Crystal record: HfAu4 (I4/m)

HfAu4 was built from TiAu4 (I4/m) by replacing Ti by Hf.

How was it computed?
Structure relaxed by r2SCAN in our DFT code. Relaxed separately: the hybrid HSE06 (our DFT code), PBEsol (our DFT code) and the machine-learned potential PET-OMAD-S.

Computing times, on virtual CPUs of a shared AMD EPYC server
Method | k-points | One run
r2SCAN (our DFT code) | 11×11×11 | 96 s on 1 CPU
r2SCAN (VASP) | 11×11×11 | not given
PBEsol (our DFT code) | 11×11×11 | 65 s on 1 CPU
MS1 (VASP) | 11×11×11 | not given
r2SCAN+SOC (our DFT code) | 11×11×11 | 83 s on 4 CPUs
HSE06 (our DFT code) | 9×9×9 | 43 s on 8 CPUs
PET-OMAD-S | n/a | under 1 s on 1 CPU
One run is the wall time to compute the 5-atom cell from scratch, at fixed geometry with those k-points, plus any analysis of its bands, orbitals and charges, which differs between methods.

HSE06 tends to make a metal's bands too wide and its moments too large, so a GGA is often nearer to measurement. The density of states is a broadened average over interpolated bands, and can be 20% or more from the value at the Fermi level itself.

Where are the atoms?
The crystal is tetragonal (I4/m). Its primitive cell in fractional coordinates:
a, b, c = 5.116, 5.116, 5.116 Å; α, β, γ = 98.93°, 98.93°, 133.61°
Hf 0 0 0
Au 0.2052 0.3943 0.5995
Au 0.7948 0.6057 0.4005
Au 0.6057 0.2052 0.8109
Au 0.3943 0.7948 0.1891

What is known of its stability?
At 0 K, PBEsol finds no imaginary vibration at the zone centre.

What does the calculation predict?
Property | r2SCAN | HSE06 | PBEsol | PET-OMAD-S
Formation energy (eV/atom) | −0.425 | −0.415 | −0.446 | −0.447
Volume per atom (Å³) | 17.82 | 17.82 | 17.39 | 17.31
Bulk modulus (GPa) | n/a | n/a | 177 | 161
Density of states at E_F (states/eV per atom) | 0.25 | 0.17 | 0.27 | n/a
Shear modulus (GPa) | n/a | n/a | 48 | 42
Debye temperature from elasticity (K) | n/a | n/a | 209 | 196
Highest phonon at Γ (cm⁻¹) | n/a | 139 | 142 | 139

It has no band gap in r2SCAN. It has none in HSE06 either.